Relaxed structures: RuRh4Ni5

Biaxial strain was applied to RuRh4Ni5 in the (0001) plane. Positive strain is tensile. Indices refer to the conventional cell of the ordered crystal (P3m1). The atoms and the rest of the lattice relaxed, so that the only stress is the imposed one.

RuRh4Ni5 (P3m1), spin-polarized, relaxed in r2SCAN:
{"group": "P3m1", "cell": {"a": 2.634, "c": 20.626}, "sites": [["Ni", "1a", 0, 0, 0.1551], ["Ni", "1a", 0, 0, 0.3406], ["Ni", "1a", 0, 0, 0.5413], ["Ni", "1c", "2/3", "1/3", 0.0611], ["Ni", "1c", "2/3", "1/3", 0.247], ["Rh", "1a", 0, 0, 0.7498], ["Rh", "1c", "2/3", "1/3", 0.4409], ["Rh", "1c", "2/3", "1/3", 0.6415], ["Rh", "1c", "2/3", "1/3", 0.8592], ["Ru", "1a", 0, 0, 0.9637]]}

RuRh4Ni5 (P3m1), +0.75% biaxial strain in the (0001) plane, spin-polarized, relaxed in r2SCAN:
{"group": "P3m1", "cell": {"a": 2.654, "c": 20.512}, "sites": [["Ni", "1a", 0, 0, 0.155], ["Ni", "1a", 0, 0, 0.3405], ["Ni", "1a", 0, 0, 0.5413], ["Ni", "1c", "2/3", "1/3", 0.0611], ["Ni", "1c", "2/3", "1/3", 0.247], ["Rh", "1a", 0, 0, 0.7498], ["Rh", "1c", "2/3", "1/3", 0.4408], ["Rh", "1c", "2/3", "1/3", 0.6415], ["Rh", "1c", "2/3", "1/3", 0.8592], ["Ru", "1a", 0, 0, 0.9638]]}

RuRh4Ni5 (P3m1), +0.75% biaxial strain in the (0001) plane, spin-polarized, relaxed in PBEsol:
{"group": "P3m1", "cell": {"a": 2.64, "c": 20.385}, "sites": [["Ni", "1a", 0, 0, 0.1551], ["Ni", "1a", 0, 0, 0.3407], ["Ni", "1a", 0, 0, 0.5414], ["Ni", "1c", "2/3", "1/3", 0.0611], ["Ni", "1c", "2/3", "1/3", 0.2474], ["Rh", "1a", 0, 0, 0.7495], ["Rh", "1c", "2/3", "1/3", 0.4408], ["Rh", "1c", "2/3", "1/3", 0.6422], ["Rh", "1c", "2/3", "1/3", 0.8586], ["Ru", "1a", 0, 0, 0.9632]]}

RuRh4Ni5 (P3m1), +1.5% biaxial strain in the (0001) plane, spin-polarized, relaxed in r2SCAN:
{"group": "P3m1", "cell": {"a": 2.674, "c": 20.395}, "sites": [["Ni", "1a", 0, 0, 0.155], ["Ni", "1a", 0, 0, 0.3404], ["Ni", "1a", 0, 0, 0.5412], ["Ni", "1c", "2/3", "1/3", 0.0611], ["Ni", "1c", "2/3", "1/3", 0.2469], ["Rh", "1a", 0, 0, 0.7498], ["Rh", "1c", "2/3", "1/3", 0.4408], ["Rh", "1c", "2/3", "1/3", 0.6415], ["Rh", "1c", "2/3", "1/3", 0.8593], ["Ru", "1a", 0, 0, 0.9639]]}

RuRh4Ni5 (P3m1), +1.5% biaxial strain in the (0001) plane, spin-polarized, relaxed in PBEsol:
{"group": "P3m1", "cell": {"a": 2.659, "c": 20.258}, "sites": [["Ni", "1a", 0, 0, 0.1551], ["Ni", "1a", 0, 0, 0.3405], ["Ni", "1a", 0, 0, 0.5414], ["Ni", "1c", "2/3", "1/3", 0.0612], ["Ni", "1c", "2/3", "1/3", 0.2473], ["Rh", "1a", 0, 0, 0.7495], ["Rh", "1c", "2/3", "1/3", 0.4408], ["Rh", "1c", "2/3", "1/3", 0.6422], ["Rh", "1c", "2/3", "1/3", 0.8587], ["Ru", "1a", 0, 0, 0.9633]]}

RuRh4Ni5 (P3m1), +2.25% biaxial strain in the (0001) plane, spin-polarized, relaxed in r2SCAN:
{"group": "P3m1", "cell": {"a": 2.694, "c": 20.273}, "sites": [["Ni", "1a", 0, 0, 0.1551], ["Ni", "1a", 0, 0, 0.3403], ["Ni", "1a", 0, 0, 0.5412], ["Ni", "1c", "2/3", "1/3", 0.0611], ["Ni", "1c", "2/3", "1/3", 0.2468], ["Rh", "1a", 0, 0, 0.7499], ["Rh", "1c", "2/3", "1/3", 0.4407], ["Rh", "1c", "2/3", "1/3", 0.6415], ["Rh", "1c", "2/3", "1/3", 0.8594], ["Ru", "1a", 0, 0, 0.9639]]}

RuRh4Ni5 (P3m1), +2.25% biaxial strain in the (0001) plane, spin-polarized, relaxed in PBEsol:
{"group": "P3m1", "cell": {"a": 2.679, "c": 20.135}, "sites": [["Ni", "1a", 0, 0, 0.1551], ["Ni", "1a", 0, 0, 0.3404], ["Ni", "1a", 0, 0, 0.5414], ["Ni", "1c", "2/3", "1/3", 0.0613], ["Ni", "1c", "2/3", "1/3", 0.2472], ["Rh", "1a", 0, 0, 0.7495], ["Rh", "1c", "2/3", "1/3", 0.4408], ["Rh", "1c", "2/3", "1/3", 0.6421], ["Rh", "1c", "2/3", "1/3", 0.8588], ["Ru", "1a", 0, 0, 0.9634]]}

RuRh4Ni5 (P3m1), +2.25% biaxial strain in the (0001) plane, other dimensions held, spin-polarized, relaxed in r2SCAN:
{"group": "P3m1", "cell": {"a": 2.694, "c": 20.626}, "sites": [["Ni", "1a", 0, 0, 0.1547], ["Ni", "1a", 0, 0, 0.341], ["Ni", "1a", 0, 0, 0.5417], ["Ni", "1c", "2/3", "1/3", 0.0601], ["Ni", "1c", "2/3", "1/3", 0.247], ["Rh", "1a", 0, 0, 0.7499], ["Rh", "1c", "2/3", "1/3", 0.4413], ["Rh", "1c", "2/3", "1/3", 0.6419], ["Rh", "1c", "2/3", "1/3", 0.8593], ["Ru", "1a", 0, 0, 0.9632]]}

RuRh4Ni5 (P3m1), +2.25% biaxial strain in the (0001) plane, other dimensions held, spin-polarized, relaxed in PBEsol:
{"group": "P3m1", "cell": {"a": 2.679, "c": 20.512}, "sites": [["Ni", "1a", 0, 0, 0.1547], ["Ni", "1a", 0, 0, 0.341], ["Ni", "1a", 0, 0, 0.5419], ["Ni", "1c", "2/3", "1/3", 0.0602], ["Ni", "1c", "2/3", "1/3", 0.2473], ["Rh", "1a", 0, 0, 0.7497], ["Rh", "1c", "2/3", "1/3", 0.4412], ["Rh", "1c", "2/3", "1/3", 0.6428], ["Rh", "1c", "2/3", "1/3", 0.8586], ["Ru", "1a", 0, 0, 0.9625]]}
